Relaxed structures from a DFT study of Rh on Zr's site in ZrO2 (P42/nmc)

They can include metastable forms and reference structures, such as a clean host or a free molecule. Learned potentials proposed many of the starting structures, and made any amorphous part.

A periodic cell (O96RhZr47, charge +5, atomic moments summing to 1.8 μB), relaxed in r2SCAN:
144
Lattice="0 -7.2017 10.4544 7.2017 -10.8025 0 7.2017 10.8025 0" pbc="T T T"
O 4.511 -2.757 0.24
O 8.062 -2.685 0.229
O 11.704 0.892 0.249
O 4.495 -6.314 0.281
O 8.089 -6.289 0.257
O 11.667 -2.7 0.286
O 4.491 0.891 0.318
O 8.029 0.916 0.291
O 4.423 4.528 0.261
O 8.078 4.473 0.281
O 8.055 8.043 0.256
O 0.864 0.891 0.354
Zr 8.068 -8.038 1.28
Zr 4.509 -4.536 1.324
Zr 8.075 -4.469 1.271
Zr 11.712 -4.468 1.314
Zr 0.714 -0.979 1.272
Zr 4.66 -0.97 1.253
Zr 8.095 -0.887 1.281
Zr 11.633 -0.908 1.286
Zr 11.669 2.687 1.322
Zr 4.498 2.757 1.281
Zr 8.085 6.252 1.319
Zr 8.051 2.675 1.354
O 2.697 -0.857 2.068
O 6.312 -8.229 2.406
O 6.307 -4.568 2.377
O 9.877 -4.551 2.374
O 2.69 -4.531 2.415
O 6.352 -0.935 2.396
O 9.864 -0.91 2.372
O 13.385 -0.905 2.421
O 2.691 2.304 2.37
O 6.229 2.615 2.43
O 9.863 2.738 2.373
O 6.292 6.336 2.394
O 4.452 4.434 2.842
O 4.53 -6.372 2.916
O 8.15 -6.439 2.883
O 4.491 -2.684 2.851
O 8.094 -2.749 2.863
O 11.68 -2.724 2.915
O 0.921 -2.625 2.878
O 4.512 0.65 2.948
O 8.088 0.922 2.906
O 11.604 0.925 2.852
O 8.051 4.484 2.899
O 8.076 -10.201 3.01
Rh 2.691 0.513 3.381
Zr 6.131 -9.863 3.909
Zr 2.68 -6.378 3.92
Zr 9.909 -6.047 3.927
Zr 2.717 -2.906 3.927
Zr 6.302 -2.706 3.928
Zr 9.864 -2.594 3.9
Zr 9.838 0.911 3.93
Zr 6.263 4.494 3.919
Zr 6.315 -6.327 3.953
Zr 13.495 -2.681 3.956
Zr 6.33 0.946 4.062
O 2.703 -0.825 4.652
O 9.616 -9.04 4.888
O 6.674 -11.554 4.991
O 2.813 -4.607 5.008
O 13.422 -4.559 4.996
O 6.343 -4.514 4.99
O 10.043 -4.344 4.986
O 6.318 -0.937 5.007
O 9.917 -0.863 5.021
O 9.929 2.668 5.01
O 6.539 -8.17 5.058
O 6.342 2.783 5.059
O 4.595 -9.91 5.466
O 4.638 -6.364 5.535
O 11.447 -6.429 5.462
O 8.324 -6.275 5.503
O 1.01 -2.768 5.491
O 4.415 -2.671 5.481
O 8.123 -2.683 5.489
O 11.923 -2.585 5.533
O 8.057 0.914 5.507
O 8.16 4.51 5.515
O 4.717 0.943 5.599
O 8.697 -9.61 5.674
Zr 11.711 -4.485 6.549
Zr 8.047 -11.831 6.634
Zr 4.446 -8.118 6.58
Zr 0.904 -4.548 6.587
Zr 4.483 -4.516 6.57
Zr 8.086 -4.435 6.574
Zr 4.581 -0.876 6.553
Zr 8.088 -0.893 6.564
Zr 11.642 -0.874 6.611
Zr 8.104 2.723 6.579
Zr 11.809 -8.112 6.657
Zr 7.967 -7.884 6.772
O 9.92 -11.636 7.457
O 9.91 -8.033 7.52
O 6.254 -11.713 7.627
O 2.693 -8.074 7.603
O 6.301 -4.506 7.616
O 9.89 -4.543 7.586
O 13.525 -4.453 7.614
O 2.678 -4.414 7.617
O 6.314 -0.882 7.641
O 9.878 -0.921 7.632
O 6.187 -8.017 7.708
O 6.35 2.731 7.69
O 8.026 -9.86 8.032
O 8.089 -13.394 8.104
O 4.466 -9.911 8.094
O 11.754 -6.251 8.096
O 4.513 -2.676 8.103
O 8.088 -2.719 8.109
O 11.66 -2.746 8.117
O 8.102 0.894 8.108
O 0.905 -6.261 8.154
O 8.058 -6.296 8.167
O 4.434 -6.204 8.153
O 4.501 0.947 8.16
Zr 9.862 -9.887 9.105
Zr 9.947 -6.276 9.13
Zr 6.264 -13.512 9.159
Zr 2.673 -9.945 9.181
Zr 6.261 -9.935 9.167
Zr 2.677 -6.305 9.224
Zr 6.218 -6.265 9.216
Zr 13.516 -6.289 9.211
Zr 2.722 -2.698 9.153
Zr 6.292 -2.7 9.161
Zr 9.88 -2.725 9.192
Zr 6.31 0.867 9.183
O 9.849 -11.668 10.146
O 2.661 -8.138 10.149
O 6.31 -15.288 10.247
O 6.297 -11.716 10.222
O 6.265 -8.113 10.238
O 9.871 -8.089 10.173
O 9.905 -4.522 10.225
O 6.257 -0.926 10.242
O 13.494 -8.121 10.255
O 2.668 -4.476 10.252
O 6.219 -4.465 10.262
O 9.877 -0.931 10.251

A periodic cell (O96RhZr47, charge +4, atomic moments summing to 2.8 μB), relaxed in r2SCAN:
144
Lattice="0 -7.2017 10.4544 7.2017 -10.8025 0 7.2017 10.8025 0" pbc="T T T"
O 8.054 -6.228 0.197
O 4.462 -2.716 0.241
O 8.056 -2.682 0.214
O 8.064 0.896 0.232
O 11.729 0.879 0.246
O 4.439 4.501 0.228
O 8.081 4.46 0.243
O 8.062 7.999 0.204
O 4.51 -6.327 0.263
O 11.702 -2.698 0.267
O 4.421 0.899 0.294
O 0.853 0.892 0.378
Zr 8.026 -7.997 1.173
Zr 0.821 -1.023 1.175
Zr 4.491 -4.525 1.267
Zr 11.701 -4.495 1.25
Zr 8.073 -4.445 1.288
Zr 4.533 -0.931 1.274
Zr 8.085 -0.897 1.286
Zr 11.696 -0.911 1.304
Zr 4.522 2.728 1.268
Zr 8.09 2.666 1.306
Zr 11.69 2.669 1.313
Zr 8.095 6.223 1.309
O 9.772 -8.44 2.279
O 6.262 -4.477 2.349
O 9.91 -4.532 2.336
O 9.876 -0.974 2.316
O 6.306 -0.89 2.347
O 2.566 -0.505 2.256
O 6.304 2.692 2.346
O 9.876 2.756 2.348
O 6.275 6.29 2.344
O 6.363 -8.34 2.393
O 2.717 -4.484 2.389
O 13.555 -0.695 2.395
O 8.102 -6.365 2.816
O 8.087 -2.74 2.85
O 0.924 -2.625 2.821
O 4.431 -2.562 2.834
O 8.118 0.895 2.84
O 11.559 0.896 2.834
O 4.446 4.38 2.831
O 4.558 -6.398 2.875
O 11.755 -2.629 2.872
O 4.58 0.906 2.93
O 8.093 4.535 2.88
Rh 2.835 0.897 3.595
Zr 2.71 -6.344 3.916
Zr 6.315 -6.34 3.933
Zr 9.896 -6.237 3.904
Zr 2.706 -2.801 3.929
Zr 6.29 -2.727 3.886
Zr 9.906 -2.681 3.89
Zr 13.522 -2.686 3.917
Zr 9.818 0.898 3.938
Zr 6.284 4.51 3.888
Zr 6.009 -9.912 3.981
Zr 6.384 0.894 4.02
O 8.158 -9.916 4.128
O 3.033 -0.588 4.748
O 10.227 -8.434 4.758
O 9.908 -4.501 4.92
O 6.296 -11.729 5.041
O 6.299 -8.104 5.044
O 2.722 -4.528 4.957
O 6.349 -4.546 4.957
O 13.545 -4.477 4.958
O 6.391 -0.983 4.954
O 9.894 -0.901 4.962
O 9.905 2.681 4.979
O 6.386 2.774 4.961
O 8.258 -6.396 5.449
O 1.053 -2.642 5.449
O 4.49 -9.916 5.474
O 4.487 -6.304 5.498
O 11.635 -6.325 5.454
O 4.44 -2.698 5.451
O 8.145 -2.738 5.47
O 11.674 -2.725 5.481
O 8.09 0.895 5.475
O 8.161 4.518 5.513
O 8.132 -9.915 5.567
O 4.953 0.894 5.659
Zr 11.757 -8.116 6.543
Zr 0.886 -4.514 6.541
Zr 4.465 -4.5 6.545
Zr 8.088 -4.502 6.515
Zr 11.685 -4.522 6.532
Zr 11.634 -0.953 6.538
Zr 4.544 -0.892 6.537
Zr 8.083 -0.936 6.516
Zr 8.082 2.718 6.547
Zr 4.428 -8.079 6.559
Zr 7.97 -11.806 6.659
Zr 7.975 -8.023 6.666
O 9.876 -11.724 7.456
O 9.883 -8.131 7.462
O 6.206 -11.738 7.649
O 2.662 -8.095 7.599
O 6.286 -4.555 7.567
O 9.88 -4.582 7.557
O 2.672 -4.452 7.573
O 13.482 -4.504 7.573
O 6.317 -0.943 7.603
O 9.865 -0.943 7.588
O 6.312 2.708 7.619
O 6.212 -8.087 7.657
O 8.027 -9.917 8.033
O 8.042 -13.466 8.072
O 4.448 -9.917 8.079
O 8.055 -6.373 8.094
O 0.883 -6.271 8.145
O 4.435 -6.284 8.127
O 11.704 -6.333 8.092
O 8.085 -2.78 8.077
O 4.496 -2.707 8.074
O 11.646 -2.746 8.091
O 4.472 0.863 8.126
O 8.081 0.876 8.066
Zr 2.656 -9.949 9.124
Zr 9.863 -9.89 9.096
Zr 9.901 -6.302 9.12
Zr 2.69 -2.687 9.102
Zr 6.279 -2.716 9.128
Zr 9.863 -2.735 9.149
Zr 6.289 0.848 9.126
Zr 6.231 -13.491 9.153
Zr 6.221 -9.903 9.158
Zr 2.661 -6.315 9.207
Zr 6.242 -6.295 9.157
Zr 13.478 -6.318 9.166
O 9.884 -11.674 10.132
O 9.902 -8.106 10.139
O 6.305 -15.292 10.205
O 6.243 -11.69 10.21
O 2.623 -8.16 10.194
O 6.203 -8.098 10.225
O 13.527 -8.148 10.209
O 2.624 -4.463 10.182
O 6.21 -4.508 10.208
O 9.926 -4.536 10.194
O 6.258 -0.944 10.193
O 9.896 -0.948 10.206

A periodic cell (O96RhZr47, charge +7, atomic moments summing to 1.8 μB), relaxed in r2SCAN:
144
Lattice="0 -7.2017 10.4544 7.2017 -10.8025 0 7.2017 10.8025 0" pbc="T T T"
O 4.534 -2.769 0.219
O 8.079 -2.699 0.189
O 11.68 -2.673 0.237
O 4.479 4.552 0.224
O 8.071 8.067 0.204
O 4.487 -6.332 0.272
O 8.122 -6.285 0.257
O 4.521 0.912 0.325
O 8.035 0.89 0.283
O 11.713 0.905 0.251
O 8.085 4.48 0.27
O 0.896 0.908 0.372
O 2.692 -0.965 1.184
Zr 4.758 -0.969 1.241
Zr 4.506 2.796 1.244
Zr 8.127 -8.033 1.329
Zr 4.494 -4.568 1.326
Zr 8.064 -4.483 1.291
Zr 11.745 -4.462 1.336
Zr 0.615 -0.959 1.275
Zr 8.133 -0.914 1.271
Zr 11.627 -0.881 1.303
Zr 11.71 2.679 1.35
Zr 8.101 6.261 1.269
Zr 8.057 2.665 1.353
O 6.352 -8.264 2.398
O 2.671 -4.505 2.436
O 9.882 -4.543 2.363
O 6.264 -4.449 2.392
O 9.874 -0.889 2.383
O 6.378 -0.8 2.442
O 6.163 2.511 2.442
O 9.886 2.75 2.378
O 6.383 6.468 2.385
O 10.015 -8.191 2.514
O 13.383 -0.81 2.46
O 8.081 -2.697 2.838
O 4.552 4.59 2.818
O 4.539 -6.35 2.9
O 8.094 -6.343 2.853
O 11.689 -2.706 2.872
O 4.424 -2.517 2.852
O 1 -2.427 2.873
O 11.622 0.949 2.874
O 8.121 0.978 2.912
O 8.025 4.427 2.885
O 4.233 0.489 2.994
O 8.329 -10.077 3.056
Zr 6.164 -9.896 3.935
Zr 2.672 -6.419 3.91
Zr 9.917 -6.131 3.867
Zr 6.285 -2.68 3.914
Zr 13.512 -2.711 3.938
Zr 9.879 -2.629 3.889
Zr 6.312 -6.302 3.981
Zr 2.707 -2.927 3.962
Zr 6.364 0.916 4.004
Zr 9.868 0.903 3.951
Rh 2.752 0.962 3.956
Zr 6.277 4.458 3.97
O 2.472 -0.67 4.804
O 9.477 -8.372 4.902
O 6.601 -11.632 5.008
O 6.613 -8.171 4.999
O 2.816 -4.667 5.013
O 13.42 -4.575 4.994
O 6.215 -4.45 4.989
O 10.011 -4.371 4.969
O 6.186 -0.892 5.032
O 9.924 -0.881 5.021
O 6.265 2.708 5.076
O 9.918 2.655 5.065
O 8.21 -6.158 5.449
O 0.991 -2.88 5.43
O 8.057 -2.66 5.445
O 4.34 0.996 5.408
O 4.626 -9.9 5.471
O 4.674 -6.405 5.543
O 11.47 -6.406 5.453
O 4.287 -2.65 5.487
O 11.897 -2.622 5.495
O 8.022 0.888 5.48
O 8.11 4.449 5.508
Zr 4.509 -4.525 6.546
Zr 11.7 -4.486 6.514
Zr 8.043 -12.007 6.604
Zr 4.469 -8.122 6.632
Zr 11.776 -8.072 6.645
Zr 0.891 -4.624 6.604
Zr 8.098 -4.388 6.572
Zr 4.546 -0.893 6.56
Zr 8.102 -0.907 6.558
Zr 11.706 -0.896 6.577
Zr 8.126 2.681 6.603
O 8.059 -9.906 6.695
Zr 8.025 -7.808 6.658
O 9.899 -11.744 7.521
O 9.902 -8.068 7.568
O 2.691 -4.498 7.642
O 6.317 -4.495 7.614
O 9.893 -4.528 7.596
O 13.5 -4.532 7.615
O 6.306 -0.891 7.624
O 9.909 -0.893 7.617
O 6.278 -11.737 7.67
O 2.704 -8.104 7.705
O 6.253 -8.051 7.683
O 6.341 2.703 7.676
O 8.081 -13.523 8.097
O 4.475 -9.935 8.085
O 8.081 -6.281 8.13
O 11.729 -6.302 8.094
O 4.475 -6.229 8.146
O 11.676 -2.752 8.096
O 4.523 -2.694 8.075
O 8.114 -2.683 8.088
O 4.536 0.899 8.055
O 8.112 0.868 8.072
O 8.098 -9.904 8.162
O 0.913 -6.291 8.16
Zr 2.677 -10.051 9.122
Zr 9.931 -6.279 9.14
Zr 2.732 -2.645 9.14
Zr 6.26 -13.53 9.172
Zr 6.191 -9.978 9.21
Zr 10.021 -9.879 9.179
Zr 6.269 -6.267 9.204
Zr 13.5 -6.266 9.199
Zr 2.706 -6.165 9.18
Zr 9.9 -2.773 9.179
Zr 6.303 -2.698 9.15
Zr 6.34 0.865 9.16
O 9.91 -11.664 10.176
O 2.714 -8.12 10.167
O 6.281 -8.133 10.241
O 9.897 -8.086 10.216
O 9.872 -4.534 10.237
O 9.898 -0.954 10.245
O 6.28 -0.909 10.234
O 6.33 -15.29 10.257
O 6.288 -11.749 10.258
O 13.489 -8.116 10.259
O 6.272 -4.463 10.251
O 2.705 -4.445 10.283

A periodic cell (O96RhZr47, charge +6, atomic moments summing to 0.9 μB), relaxed in r2SCAN:
144
Lattice="0 -7.2017 10.4544 7.2017 -10.8025 0 7.2017 10.8025 0" pbc="T T T"
O 4.53 -2.77 0.223
O 8.072 -2.715 0.195
O 11.674 -2.691 0.246
O 4.475 4.54 0.232
O 8.067 8.068 0.204
O 4.472 -6.336 0.273
O 8.115 -6.312 0.267
O 0.872 0.899 0.328
O 4.525 0.907 0.313
O 8.036 0.878 0.282
O 11.701 0.89 0.258
O 8.091 4.477 0.272
O 2.686 -0.955 1.173
Zr 4.753 -0.963 1.247
Zr 4.494 2.781 1.246
Zr 8.142 -8.074 1.343
Zr 4.486 -4.572 1.322
Zr 8.062 -4.507 1.3
Zr 11.733 -4.478 1.35
Zr 0.611 -0.952 1.277
Zr 8.13 -0.929 1.271
Zr 11.622 -0.893 1.305
Zr 8.059 2.659 1.348
Zr 11.713 2.67 1.346
Zr 8.102 6.262 1.271
O 6.349 -8.269 2.391
O 9.877 -4.562 2.372
O 2.674 -4.505 2.425
O 6.253 -4.449 2.386
O 9.869 -0.898 2.384
O 6.382 -0.817 2.434
O 6.164 2.513 2.431
O 9.888 2.741 2.373
O 6.377 6.452 2.381
O 10.001 -8.154 2.481
O 13.377 -0.83 2.46
O 8.083 -2.715 2.845
O 4.553 4.582 2.833
O 4.538 -6.359 2.896
O 8.078 -6.338 2.86
O 11.686 -2.721 2.879
O 4.418 -2.513 2.855
O 0.993 -2.446 2.866
O 11.628 0.936 2.879
O 8.114 0.973 2.912
O 8.032 4.425 2.881
O 8.312 -10.066 3.03
O 4.248 0.482 2.996
Zr 6.183 -9.91 3.928
Zr 2.679 -6.42 3.91
Zr 9.91 -6.176 3.872
Zr 6.279 -2.689 3.913
Zr 9.877 -2.651 3.899
Zr 13.515 -2.714 3.937
Zr 9.862 0.889 3.945
Zr 6.308 -6.317 3.98
Zr 2.701 -2.903 3.964
Zr 6.334 0.911 3.998
Rh 2.754 0.957 3.966
Zr 6.285 4.458 3.959
O 9.472 -8.348 4.887
O 2.548 -0.699 4.868
O 6.591 -11.648 5.013
O 6.597 -8.179 5
O 2.815 -4.655 4.997
O 13.426 -4.581 4.992
O 6.217 -4.467 4.984
O 9.998 -4.393 4.972
O 6.187 -0.902 5.014
O 9.922 -0.893 5.014
O 9.914 2.644 5.054
O 6.283 2.715 5.064
O 0.985 -2.884 5.429
O 8.052 -2.669 5.448
O 4.385 1.002 5.423
O 4.629 -9.912 5.476
O 4.648 -6.412 5.535
O 11.474 -6.411 5.461
O 8.201 -6.17 5.452
O 4.31 -2.667 5.491
O 11.883 -2.638 5.496
O 8.019 0.878 5.48
O 8.126 4.446 5.498
Zr 4.506 -4.528 6.543
Zr 11.692 -4.499 6.512
Zr 4.497 -0.873 6.519
Zr 8.055 -12.016 6.601
Zr 4.473 -8.134 6.622
Zr 11.773 -8.082 6.645
Zr 0.884 -4.633 6.595
Zr 8.098 -4.4 6.564
Zr 8.079 -0.912 6.559
Zr 11.707 -0.907 6.571
Zr 8.12 2.671 6.586
O 8.083 -9.918 6.699
Zr 8.036 -7.823 6.651
O 9.898 -11.759 7.572
O 9.904 -8.066 7.573
O 2.684 -4.523 7.624
O 6.318 -4.513 7.605
O 9.888 -4.527 7.596
O 13.497 -4.537 7.608
O 6.274 -0.897 7.602
O 9.9 -0.897 7.607
O 6.285 -11.744 7.663
O 2.7 -8.123 7.692
O 6.255 -8.07 7.675
O 6.337 2.69 7.669
O 8.08 -13.537 8.096
O 4.473 -9.949 8.087
O 0.905 -6.306 8.136
O 8.082 -6.293 8.127
O 11.727 -6.302 8.1
O 4.476 -6.247 8.138
O 11.673 -2.754 8.1
O 4.509 -2.74 8.085
O 8.101 -2.685 8.086
O 4.52 0.9 8.067
O 8.1 0.853 8.072
O 8.099 -9.905 8.168
Zr 2.669 -10.058 9.114
Zr 9.93 -6.297 9.139
Zr 2.727 -2.652 9.148
Zr 6.289 -2.704 9.142
Zr 6.257 -13.542 9.171
Zr 6.188 -9.985 9.213
Zr 10.015 -9.904 9.194
Zr 6.268 -6.274 9.198
Zr 13.507 -6.275 9.199
Zr 2.7 -6.175 9.158
Zr 9.89 -2.782 9.178
Zr 6.328 0.852 9.156
O 6.296 -15.301 10.246
O 9.904 -11.682 10.205
O 2.71 -8.126 10.156
O 6.28 -8.141 10.238
O 9.893 -8.103 10.218
O 6.281 -4.47 10.24
O 9.868 -4.545 10.231
O 9.893 -0.956 10.235
O 6.276 -0.919 10.225
O 6.284 -11.761 10.252
O 13.477 -8.127 10.259
O 2.703 -4.466 10.265

A periodic cell (O96RhZr47, charge -5), relaxed in r2SCAN:
144
Lattice="0 -7.2017 10.4544 7.2017 -10.8025 0 7.2017 10.8025 0" pbc="T T T"
O 0.873 0.813 0.138
O 4.437 0.936 0.196
O 4.506 -6.311 0.287
O 7.992 -6.278 0.297
O 4.493 -2.71 0.274
O 8.123 -2.715 0.324
O 11.645 -2.693 0.344
O 8.13 0.89 0.342
O 11.659 0.915 0.309
O 4.539 4.437 0.257
O 8.065 4.518 0.301
O 8.088 8.126 0.274
Zr 8.059 -8.212 1.199
Zr 4.501 -4.498 1.319
Zr 11.744 -4.545 1.293
Zr 4.5 -0.878 1.29
Zr 8.104 2.693 1.346
Zr 8.129 6.329 1.317
Zr 8.139 -4.53 1.394
Zr 0.962 -0.869 1.355
Zr 8.136 -0.9 1.368
Zr 11.703 -0.894 1.371
Zr 4.502 2.649 1.428
Zr 11.7 2.708 1.36
O 9.815 -7.58 1.985
O 6.323 -7.951 2.306
O 2.705 -4.535 2.298
O 6.287 -4.442 2.327
O 2.728 -1.036 2.292
O 6.322 -1.041 2.28
O 13.538 -0.928 2.331
O 6.347 6.481 2.29
O 9.961 -4.466 2.382
O 9.908 -0.798 2.38
O 9.907 2.69 2.35
O 6.32 2.791 2.391
O 8.073 -9.819 2.684
O 4.632 0.775 2.708
O 4.645 4.714 2.841
O 4.484 -6.257 2.889
O 0.949 -2.656 2.94
O 4.492 -2.708 2.918
O 8.172 -2.741 2.928
O 11.691 -2.629 2.944
O 8.073 0.929 2.931
O 11.765 0.929 2.913
O 8.121 4.557 2.889
O 8.093 -6.08 3.062
Zr 10.031 -6.405 3.776
Zr 6.439 -9.88 3.86
Zr 2.706 -6.188 3.945
Zr 6.313 -2.69 3.886
Zr 13.529 -2.679 3.91
Zr 6.289 -6.282 3.968
Zr 9.927 -2.842 4.013
Zr 2.735 -2.441 3.991
Zr 6.235 0.925 3.977
Zr 9.908 0.879 3.972
Rh 3.521 1.835 4.027
Zr 6.355 4.469 3.963
O 6.669 -0.937 4.828
O 6.198 -11.666 4.922
O 6.017 -8.125 4.854
O 13.626 -4.476 4.909
O 2.728 -4.343 4.916
O 9.944 -0.994 4.942
O 9.929 2.766 4.919
O 9.929 -4.664 5.042
O 6.229 -4.444 4.962
O 6.625 2.71 4.962
O 2.745 -0.833 5.195
O 9.724 -7.767 5.297
O 11.954 -6.327 5.508
O 4.43 -6.225 5.5
O 11.704 -2.787 5.543
O 0.846 -2.595 5.526
O 4.615 -2.594 5.511
O 8.219 4.57 5.511
O 4.31 -9.933 5.58
O 7.85 -9.819 5.573
O 8.213 -2.807 5.555
O 8.338 0.886 5.59
O 7.67 -6.335 5.704
O 5.122 0.745 5.823
Zr 11.642 -8.183 6.422
Zr 8.104 -11.588 6.517
Zr 4.478 -8.081 6.458
Zr 0.88 -4.426 6.499
Zr 4.497 -4.428 6.492
Zr 8.081 -0.939 6.505
Zr 11.678 -0.931 6.524
Zr 8.098 2.721 6.523
Zr 8.076 -4.556 6.581
Zr 11.662 -4.582 6.565
Zr 8.133 -8.106 6.679
Zr 4.387 -0.91 6.689
O 2.695 -4.523 7.496
O 13.492 -4.536 7.539
O 6.294 -11.749 7.562
O 2.709 -8.125 7.574
O 6.227 -8.121 7.569
O 9.88 -4.556 7.621
O 6.267 -4.482 7.612
O 6.323 -1.067 7.565
O 9.886 -0.959 7.577
O 6.272 2.692 7.579
O 9.789 -11.692 7.737
O 9.947 -8.258 7.714
O 8.081 -13.591 8.144
O 4.474 -9.979 8.135
O 0.878 -6.339 8.054
O 4.495 -6.29 8.071
O 11.658 -6.286 8.129
O 4.43 -2.7 8.132
O 11.684 -2.746 8.143
O 8.066 0.874 8.131
O 8.055 -9.877 8.178
O 8.114 -6.373 8.208
O 8.108 -2.78 8.165
O 4.473 0.742 8.242
Zr 2.672 -9.909 9.133
Zr 13.496 -6.354 9.086
Zr 2.692 -6.333 9.072
Zr 6.245 -6.301 9.147
Zr 6.292 -13.503 9.165
Zr 6.236 -9.904 9.162
Zr 9.917 -6.302 9.238
Zr 2.644 -2.717 9.198
Zr 6.281 -2.72 9.166
Zr 9.89 -2.701 9.157
Zr 6.285 0.92 9.16
Zr 9.869 -9.913 9.258
O 6.302 -15.352 10.149
O 2.546 -4.551 10.056
O 6.254 -11.695 10.167
O 2.726 -8.112 10.159
O 6.276 -8.087 10.168
O 13.396 -8.11 10.176
O 6.356 -4.546 10.213
O 9.876 -4.487 10.218
O 6.255 -0.898 10.169
O 9.885 -0.901 10.17
O 9.905 -11.763 10.283
O 9.89 -8.102 10.264

A periodic cell (O96RhZr47, charge -4, atomic moments summing to 1 μB), relaxed in r2SCAN:
144
Lattice="0 -7.2017 10.4544 7.2017 -10.8025 0 7.2017 10.8025 0" pbc="T T T"
O 0.915 0.813 0.164
O 4.474 0.884 0.176
O 4.524 -6.328 0.285
O 8.088 -6.337 0.331
O 4.535 -2.76 0.27
O 8.153 -2.743 0.318
O 11.675 -2.714 0.323
O 8.135 0.871 0.322
O 11.679 0.897 0.294
O 4.535 4.427 0.274
O 8.084 4.495 0.293
O 8.093 8.096 0.277
Zr 8.097 -8.242 1.267
Zr 11.746 -4.552 1.31
Zr 4.516 -4.527 1.339
Zr 4.523 -0.923 1.288
Zr 11.711 -0.912 1.347
Zr 8.131 2.68 1.33
Zr 8.143 6.304 1.316
Zr 8.144 -4.559 1.381
Zr 0.965 -0.892 1.361
Zr 8.15 -0.929 1.351
Zr 4.552 2.614 1.357
Zr 11.718 2.689 1.353
O 9.896 -7.862 2.198
O 6.329 -8 2.322
O 2.716 -4.558 2.313
O 6.309 -4.518 2.344
O 2.742 -1.072 2.285
O 6.355 -1.135 2.266
O 13.528 -0.994 2.325
O 9.919 2.636 2.343
O 6.359 6.386 2.314
O 9.958 -4.523 2.377
O 9.926 -0.877 2.388
O 6.341 2.763 2.371
O 8.044 -9.894 2.705
O 4.722 0.722 2.664
O 4.625 4.645 2.846
O 4.485 -6.302 2.894
O 4.507 -2.757 2.923
O 8.174 -2.788 2.928
O 0.945 -2.697 2.937
O 11.701 -2.714 2.928
O 8.088 0.877 2.906
O 11.761 0.89 2.906
O 8.143 4.516 2.892
O 8.128 -6.193 3.032
Zr 10.041 -6.372 3.836
Zr 6.423 -9.896 3.88
Zr 6.329 -2.683 3.903
Zr 13.533 -2.691 3.915
Zr 6.363 4.499 3.938
Zr 6.308 -6.29 3.957
Zr 2.717 -6.196 3.957
Zr 9.929 -2.802 3.988
Zr 2.74 -2.482 3.977
Zr 6.291 0.949 3.96
Zr 9.922 0.881 3.961
Rh 3.543 1.762 3.988
O 6.175 -11.686 4.924
O 6.049 -8.128 4.879
O 13.576 -4.488 4.939
O 2.715 -4.363 4.946
O 6.536 -0.902 4.873
O 9.903 2.75 4.921
O 9.89 -4.63 5.028
O 6.223 -4.46 4.961
O 9.912 -0.977 4.95
O 6.573 2.732 4.955
O 2.706 -0.882 5.177
O 9.716 -7.807 5.28
O 11.877 -6.31 5.486
O 4.423 -6.238 5.501
O 8.149 -2.774 5.54
O 11.677 -2.77 5.54
O 0.807 -2.625 5.537
O 4.595 -2.613 5.516
O 8.202 4.572 5.515
O 4.311 -9.927 5.569
O 7.842 -9.846 5.58
O 8.259 0.894 5.557
O 7.702 -6.323 5.677
O 4.837 0.858 5.664
Zr 8.116 -11.613 6.523
Zr 4.481 -8.079 6.469
Zr 11.624 -8.1 6.506
Zr 0.885 -4.437 6.524
Zr 4.493 -4.44 6.506
Zr 8.077 -0.926 6.506
Zr 11.685 -0.919 6.53
Zr 8.099 2.73 6.517
Zr 8.111 -8.113 6.647
Zr 8.069 -4.542 6.568
Zr 11.671 -4.545 6.562
Zr 4.384 -0.891 6.635
O 2.694 -4.519 7.542
O 6.3 -0.967 7.55
O 6.293 -11.754 7.571
O 2.707 -8.124 7.571
O 6.23 -8.119 7.578
O 6.268 -4.479 7.606
O 9.88 -4.536 7.606
O 13.486 -4.54 7.56
O 9.881 -0.955 7.579
O 6.269 2.694 7.556
O 9.82 -11.692 7.713
O 9.912 -8.211 7.719
O 4.485 -9.985 8.13
O 0.886 -6.341 8.075
O 4.495 -6.296 8.066
O 11.662 -6.321 8.112
O 4.449 -2.694 8.131
O 11.692 -2.749 8.146
O 8.08 0.888 8.126
O 8.091 -13.591 8.164
O 8.07 -9.896 8.169
O 8.106 -6.346 8.19
O 8.087 -2.746 8.153
O 4.476 0.803 8.193
Zr 2.68 -9.93 9.134
Zr 13.502 -6.356 9.105
Zr 2.701 -6.346 9.098
Zr 6.25 -6.336 9.137
Zr 9.883 -2.714 9.148
Zr 6.293 -13.532 9.172
Zr 6.251 -9.944 9.163
Zr 9.877 -9.932 9.243
Zr 9.901 -6.323 9.222
Zr 2.664 -2.745 9.208
Zr 6.274 -2.733 9.159
Zr 6.287 0.888 9.151
O 2.643 -4.564 10.138
O 6.322 -15.364 10.169
O 6.329 -11.736 10.185
O 2.748 -8.141 10.16
O 6.308 -8.122 10.165
O 13.43 -8.12 10.165
O 6.337 -4.552 10.205
O 9.887 -4.502 10.204
O 6.263 -0.918 10.166
O 9.896 -0.918 10.178
O 9.928 -11.769 10.263
O 9.909 -8.117 10.258
